Relaxed structures: Li3NbO4

In Li3NbO4, one Li atom in 12 (site 2 of 3) was replaced by Zn or Pb. All runs used one cell of 32 atoms, in which the atoms and the lattice relaxed.

Zn substituting for Li (site 2 of 3) in Li3NbO4 (P2/c), 1 in 12, spin-polarized, relaxed in HSE06:
32
Lattice="3.4877 0 4.9237 0 6.0929 0 -6.705 0 4.756" pbc="T T T"
Li -0.354 2.269 1.186
Li -0.425 5.646 1.251
O -2.062 5.287 2.345
O 0.606 3.715 2.44
O 0.522 0.861 2.515
O -2.166 2.377 2.501
Li -3.742 5.321 3.548
Li -1.207 0.652 3.63
Nb -3.79 2.062 3.587
Zn -1.207 3.971 3.63
Nb 1.377 2.062 3.673
Li 1.329 5.321 3.712
O -2.935 0.861 4.744
O 2.211 0.823 4.792
O -5.291 2.41 4.798
O -0.247 2.377 4.759
O -3.019 3.715 4.82
O 2.081 3.651 4.881
O -5.427 5.246 4.884
O -0.351 5.287 4.914
Li -4.559 0.799 6.008
Nb -4.559 4.035 6.008
Li -1.988 5.646 6.008
Li 0.537 0.619 6.092
Li -2.059 2.269 6.074
Nb 0.537 3.902 6.092
O -3.691 5.246 7.132
O -3.827 2.41 7.218
O -1.006 3.651 7.303
O -1.137 0.823 7.391
Li -2.815 0.391 8.47
Li -2.815 3.786 8.47

Zn substituting for Li (site 2 of 3) in Li3NbO4 (P2/c), 1 in 12, spin-polarized, relaxed in PBEsol:
32
Lattice="3.4735 0 4.8901 0 6.0289 0 -6.7425 0 4.7692" pbc="T T T"
Li -0.366 2.22 1.197
Li -0.412 5.524 1.221
O -2.094 5.21 2.327
O 0.573 3.692 2.441
O 0.496 0.832 2.512
O -2.171 2.354 2.457
Li -1.226 0.675 3.622
Nb -3.829 2.057 3.589
Zn -1.226 3.906 3.622
Li -3.791 5.274 3.569
Nb 1.377 2.057 3.656
Li 1.339 5.274 3.675
O -2.948 0.832 4.733
O 2.19 0.806 4.802
O -5.351 2.356 4.799
O -0.281 2.354 4.787
O -3.025 3.692 4.804
O 2.078 3.656 4.862
O -5.46 5.198 4.865
O -0.357 5.21 4.917
Li -4.597 0.765 6.007
Li -2.086 2.22 6.047
Nb -4.597 3.971 6.007
Li -2.04 5.524 6.023
Li 0.511 0.67 6.067
Nb 0.511 3.865 6.067
O -3.734 5.198 7.148
O -3.843 2.356 7.215
O -1.168 0.806 7.333
O -1.057 3.656 7.273
Li -2.86 0.463 8.452
Li -2.86 3.79 8.452

Zn substituting for Li (site 2 of 3) in Li3NbO4 (P2/c), 1 in 12, spin-polarized, relaxed in r2SCAN:
32
Lattice="3.4828 0 4.9261 0 6.0832 0 -6.7155 0 4.7724" pbc="T T T"
Li -0.36 2.255 1.195
Li -0.423 5.612 1.247
O 0.591 3.717 2.442
O -2.072 5.285 2.358
O 0.514 0.847 2.513
O -2.158 2.374 2.504
Li -1.212 0.648 3.637
Nb -3.796 2.056 3.594
Zn -1.212 3.962 3.637
Li -3.756 5.311 3.562
Nb 1.371 2.056 3.68
Li 1.331 5.311 3.712
O -2.939 0.847 4.761
O 2.205 0.812 4.815
O -5.31 2.395 4.81
O -0.267 2.374 4.77
O -3.015 3.717 4.832
O 2.083 3.66 4.887
O -5.437 5.248 4.885
O -0.353 5.285 4.916
Li -4.57 0.798 6.023
Nb -4.57 4.031 6.023
Li -2.002 5.612 6.027
Li 0.529 0.629 6.1
Li -2.064 2.255 6.079
Nb 0.529 3.903 6.1
O -3.83 2.395 7.236
O -3.704 5.248 7.161
O -1.025 3.66 7.313
O -1.147 0.812 7.385
Li -2.829 0.425 8.486
Li -2.829 3.793 8.486

Pb substituting for Li (site 2 of 3) in Li3NbO4 (P2/c), 1 in 12, spin-polarized, relaxed in HSE06:
32
Lattice="3.6506 0 5.0153 0 6.2301 0 -6.9751 0 4.818" pbc="T T T"
Li -0.225 2.349 1.049
Li -0.455 5.93 1.21
O -2.206 5.536 2.131
O 0.76 3.648 2.447
O -2.461 2.252 2.454
O 0.603 0.857 2.594
Li -4.124 5.444 3.515
Nb -4 2.058 3.646
Li -1.247 0.981 3.687
Nb 1.506 2.058 3.729
Pb -1.247 4.175 3.687
Li 1.631 5.444 3.86
O 2.465 0.838 4.785
O -3.096 0.857 4.781
O -0.033 2.252 4.921
O -5.523 2.456 4.851
O -3.253 3.648 4.928
O 2.136 3.703 4.968
O -5.627 5.311 4.977
O -0.288 5.536 5.244
Li -4.734 0.76 6.096
Nb -4.734 4.094 6.096
Li 0.579 0.74 6.195
Nb 0.579 3.979 6.195
Li -2.039 5.93 6.165
Li -2.269 2.349 6.326
O -3.842 5.311 7.216
O -3.945 2.456 7.341
O -0.978 3.703 7.422
O -1.307 0.838 7.605
Li -2.909 0.382 8.604
Li -2.909 3.804 8.604

Pb substituting for Li (site 2 of 3) in Li3NbO4 (P2/c), 1 in 12, spin-polarized, relaxed in PBEsol:
32
Lattice="3.6378 0 4.9956 0 6.2019 0 -6.9758 0 4.8173" pbc="T T T"
Li -0.253 2.315 1.067
Li -0.445 5.849 1.198
O -2.231 5.535 2.148
O -2.454 2.258 2.434
O 0.742 3.638 2.443
O 0.59 0.833 2.586
Li -4.087 5.435 3.524
Nb -4 2.054 3.639
Li -1.252 0.918 3.68
Nb 1.497 2.054 3.72
Pb -1.252 4.13 3.68
Li 1.583 5.435 3.835
O -3.094 0.833 4.773
O 2.45 0.832 4.801
O -0.049 2.258 4.926
O -5.533 2.433 4.851
O -3.246 3.638 4.917
O 2.134 3.707 4.96
O -5.635 5.296 4.959
O -0.272 5.535 5.212
Li -4.74 0.762 6.088
Nb -4.74 4.073 6.088
Li 0.567 0.764 6.178
Nb 0.567 3.978 6.178
Li -2.058 5.849 6.161
Li -2.25 2.315 6.293
O -3.844 5.296 7.218
O -3.946 2.433 7.326
O -0.999 3.707 7.395
O -1.315 0.832 7.554
Li -2.921 0.422 8.586
Li -2.921 3.813 8.586

Pb substituting for Li (site 2 of 3) in Li3NbO4 (P2/c), 1 in 12, spin-polarized, relaxed in r2SCAN:
32
Lattice="3.6443 0 5.0179 0 6.2331 0 -6.973 0 4.8276" pbc="T T T"
Li -0.243 2.334 1.065
Li -0.446 5.909 1.21
O -2.22 5.563 2.15
O 0.746 3.65 2.445
O -2.448 2.257 2.45
O 0.597 0.841 2.592
Li -4.108 5.455 3.523
Nb -3.996 2.056 3.65
Li -1.248 0.942 3.692
Nb 1.5 2.056 3.735
Pb -1.248 4.172 3.692
Li 1.611 5.455 3.861
O -3.093 0.841 4.792
O 2.456 0.834 4.81
O -0.048 2.257 4.934
O -5.529 2.447 4.86
O -3.242 3.65 4.939
O 2.137 3.72 4.974
O -5.627 5.321 4.973
O -0.276 5.563 5.234
Li -4.735 0.765 6.106
Nb -4.735 4.098 6.106
Li 0.574 0.757 6.201
Nb 0.574 3.998 6.201
Li -2.051 5.909 6.175
Li -2.254 2.334 6.319
O -3.842 5.321 7.238
O -3.94 2.447 7.352
O -0.989 3.72 7.428
O -1.308 0.834 7.592
Li -2.913 0.404 8.615
Li -2.913 3.82 8.615
